Relaxed structures: HfWCr4

In HfWCr4, one Cr atom in 16 was replaced by Ti, Mn or Cu. All runs used one cell of 24 atoms, in which the atoms and the lattice relaxed.

HfWCr4 (F-43m), relaxed in HSE06:
{"group": "F-43m", "cell": {"a": 6.875}, "sites": [["Cr", "16e", 0.1242, 0.1242, 0.3758], ["Hf", "4a", 0, 0, 0], ["W", "4d", 0.25, 0.25, 0.75]]}

HfWCr4 (F-43m), relaxed in HSEsol:
{"group": "F-43m", "cell": {"a": 6.825}, "sites": [["Cr", "16e", 0.1242, 0.1242, 0.3758], ["Hf", "4a", 0, 0, 0], ["W", "4d", 0.25, 0.25, 0.75]]}

Ti substituting for Cr in HfWCr4 (F-43m), 1 in 16, relaxed in r2SCAN:
{"group": "R3m", "cell": {"a": 9.779, "c": 12.086}, "sites": [["Cr", "9b", 0.0006, 0.5003, 0.3753], ["Cr", "9b", 0.0844, 0.1688, 0.5455], ["Cr", "9b", 0.1698, 0.0849, 0.2035], ["Cr", "18c", 0.0006, 0.2496, 0.8749], ["Hf", "3a", 0, 0, 0.9982], ["Hf", "9b", 0.1673, 0.3345, 0.3333], ["Ti", "3a", 0, 0, 0.3756], ["W", "3a", 0, 0, 0.7523], ["W", "9b", 0.0024, 0.5012, 0.7506]]}

Ti substituting for Cr in HfWCr4 (F-43m), 1 in 16, relaxed in PBEsol:
{"group": "R3m", "cell": {"a": 9.727, "c": 12.005}, "sites": [["Cr", "9b", 0.0006, 0.5003, 0.3752], ["Cr", "9b", 0.0844, 0.1687, 0.5453], ["Cr", "9b", 0.1695, 0.0848, 0.2038], ["Cr", "18c", 0.0006, 0.2497, 0.8749], ["Hf", "3a", 0, 0, 0.9983], ["Hf", "9b", 0.1673, 0.3346, 0.3333], ["Ti", "3a", 0, 0, 0.3757], ["W", "3a", 0, 0, 0.7521], ["W", "9b", 0.0025, 0.5013, 0.7506]]}

Ti substituting for Cr in HfWCr4 (F-43m), 1 in 16, relaxed in HSE06:
{"group": "R3m", "cell": {"a": 9.728, "c": 12.061}, "sites": [["Cr", "9b", 0.0007, 0.5003, 0.3754], ["Cr", "9b", 0.0846, 0.1693, 0.5459], ["Cr", "9b", 0.1712, 0.0856, 0.2028], ["Cr", "18c", 0.0006, 0.2495, 0.8748], ["Hf", "3a", 0, 0, 0.9979], ["Hf", "9b", 0.1672, 0.3344, 0.3334], ["Ti", "3a", 0, 0, 0.3752], ["W", "3a", 0, 0, 0.7529], ["W", "9b", 0.0024, 0.5012, 0.7508]]}

Ti substituting for Cr in HfWCr4 (F-43m), 1 in 16, relaxed in HSEsol:
{"group": "R3m", "cell": {"a": 9.658, "c": 11.968}, "sites": [["Cr", "9b", 0.0007, 0.5003, 0.3754], ["Cr", "9b", 0.0846, 0.1692, 0.5459], ["Cr", "9b", 0.171, 0.0855, 0.2029], ["Cr", "18c", 0.0006, 0.2495, 0.8748], ["Hf", "3a", 0, 0, 0.9979], ["Hf", "9b", 0.1672, 0.3344, 0.3334], ["Ti", "3a", 0, 0, 0.3752], ["W", "3a", 0, 0, 0.7528], ["W", "9b", 0.0024, 0.5012, 0.7508]]}

Mn substituting for Cr in HfWCr4 (F-43m), 1 in 16, relaxed in r2SCAN:
{"group": "R3m", "cell": {"a": 9.746, "c": 11.958}, "sites": [["Cr", "9b", 0.0822, 0.1644, 0.5414], ["Cr", "9b", 0.1668, 0.3336, 0.7092], ["Cr", "9b", 0.1672, 0.0836, 0.2083], ["Cr", "18c", 0.0005, 0.2505, 0.8747], ["Hf", "3a", 0, 0, 0.9996], ["Hf", "9b", 0.0008, 0.5004, 0.0004], ["Mn", "3a", 0, 0, 0.3742], ["W", "3a", 0, 0, 0.7497], ["W", "9b", 0.0004, 0.5002, 0.7501]]}

Mn substituting for Cr in HfWCr4 (F-43m), 1 in 16, relaxed in PBEsol:
{"group": "R3m", "cell": {"a": 9.691, "c": 11.897}, "sites": [["Cr", "9b", 0.0823, 0.1646, 0.5415], ["Cr", "9b", 0.1668, 0.3335, 0.7091], ["Cr", "9b", 0.167, 0.0835, 0.2083], ["Cr", "18c", 0.0003, 0.2505, 0.8748], ["Hf", "3a", 0, 0, 0.9996], ["Hf", "9b", 0.0009, 0.5004, 0.0004], ["Mn", "3a", 0, 0, 0.3742], ["W", "3a", 0, 0, 0.7499], ["W", "9b", 0.0002, 0.5001, 0.75]]}

Mn substituting for Cr in HfWCr4 (F-43m), 1 in 16, relaxed in HSE06:
{"group": "R3m", "cell": {"a": 9.711, "c": 11.892}, "sites": [["Cr", "9b", 0.0821, 0.1643, 0.541], ["Cr", "9b", 0.167, 0.3339, 0.7096], ["Cr", "9b", 0.1679, 0.0839, 0.2084], ["Cr", "18c", 0.0008, 0.2506, 0.8748], ["Hf", "3a", 0, 0, 0.9995], ["Hf", "9b", 0.0002, 0.5001, 0.0005], ["Mn", "3a", 0, 0, 0.3739], ["W", "3a", 0, 0, 0.7492], ["W", "9b", 0.0013, 0.5007, 0.7501]]}

Mn substituting for Cr in HfWCr4 (F-43m), 1 in 16, relaxed in HSEsol:
{"group": "R3m", "cell": {"a": 9.639, "c": 11.809}, "sites": [["Cr", "9b", 0.0821, 0.1641, 0.5411], ["Cr", "9b", 0.1669, 0.3339, 0.7096], ["Cr", "9b", 0.1677, 0.0839, 0.2084], ["Cr", "18c", 0.0007, 0.2506, 0.8748], ["Hf", "3a", 0, 0, 0.9994], ["Hf", "9b", 0.0003, 0.5002, 0.0005], ["Mn", "3a", 0, 0, 0.3737], ["W", "3a", 0, 0, 0.7494], ["W", "9b", 0.0011, 0.5006, 0.75]]}

Cu substituting for Cr in HfWCr4 (F-43m), 1 in 16, relaxed in r2SCAN:
{"group": "R3m", "cell": {"a": 9.695, "c": 12.129}, "sites": [["Cr", "9b", 0.0004, 0.5002, 0.3749], ["Cr", "9b", 0.0825, 0.165, 0.5455], ["Cr", "9b", 0.1709, 0.0854, 0.203], ["Cr", "18c", 0.0828, 0.4153, 0.5412], ["Cu", "3a", 0, 0, 0.3734], ["Hf", "3a", 0, 0, 0.9968], ["Hf", "9b", 0.0047, 0.5023, 0.0012], ["W", "3a", 0, 0, 0.7507], ["W", "9b", 0.0041, 0.5021, 0.7528]]}

Cu substituting for Cr in HfWCr4 (F-43m), 1 in 16, relaxed in PBEsol:
{"group": "R3m", "cell": {"a": 9.642, "c": 12.06}, "sites": [["Cr", "9b", 0.0003, 0.5002, 0.375], ["Cr", "9b", 0.0827, 0.1653, 0.5451], ["Cr", "9b", 0.1704, 0.0852, 0.2034], ["Cr", "18c", 0.0827, 0.4153, 0.5413], ["Cu", "3a", 0, 0, 0.3735], ["Hf", "3a", 0, 0, 0.997], ["Hf", "9b", 0.0039, 0.502, 0.0011], ["W", "3a", 0, 0, 0.7508], ["W", "9b", 0.0036, 0.5018, 0.7525]]}

Cu substituting for Cr in HfWCr4 (F-43m), 1 in 16, relaxed in HSE06:
{"group": "R3m", "cell": {"a": 9.646, "c": 12.117}, "sites": [["Cr", "9b", 0.0006, 0.5003, 0.3751], ["Cr", "9b", 0.0824, 0.1649, 0.547], ["Cr", "9b", 0.1735, 0.0867, 0.2011], ["Cr", "18c", 0.0831, 0.4148, 0.541], ["Cu", "3a", 0, 0, 0.373], ["Hf", "3a", 0, 0, 0.9956], ["Hf", "9b", 0.0067, 0.5033, 0.0014], ["W", "3a", 0, 0, 0.7503], ["W", "9b", 0.0059, 0.503, 0.7536]]}

Cu substituting for Cr in HfWCr4 (F-43m), 1 in 16, relaxed in HSEsol:
{"group": "R3m", "cell": {"a": 9.575, "c": 12.026}, "sites": [["Cr", "9b", 0.0006, 0.5003, 0.3752], ["Cr", "9b", 0.0824, 0.1649, 0.5468], ["Cr", "9b", 0.1733, 0.0866, 0.2014], ["Cr", "18c", 0.0831, 0.4148, 0.5411], ["Cu", "3a", 0, 0, 0.373], ["Hf", "3a", 0, 0, 0.9958], ["Hf", "9b", 0.0064, 0.5032, 0.0013], ["W", "3a", 0, 0, 0.7504], ["W", "9b", 0.0053, 0.5027, 0.7534]]}
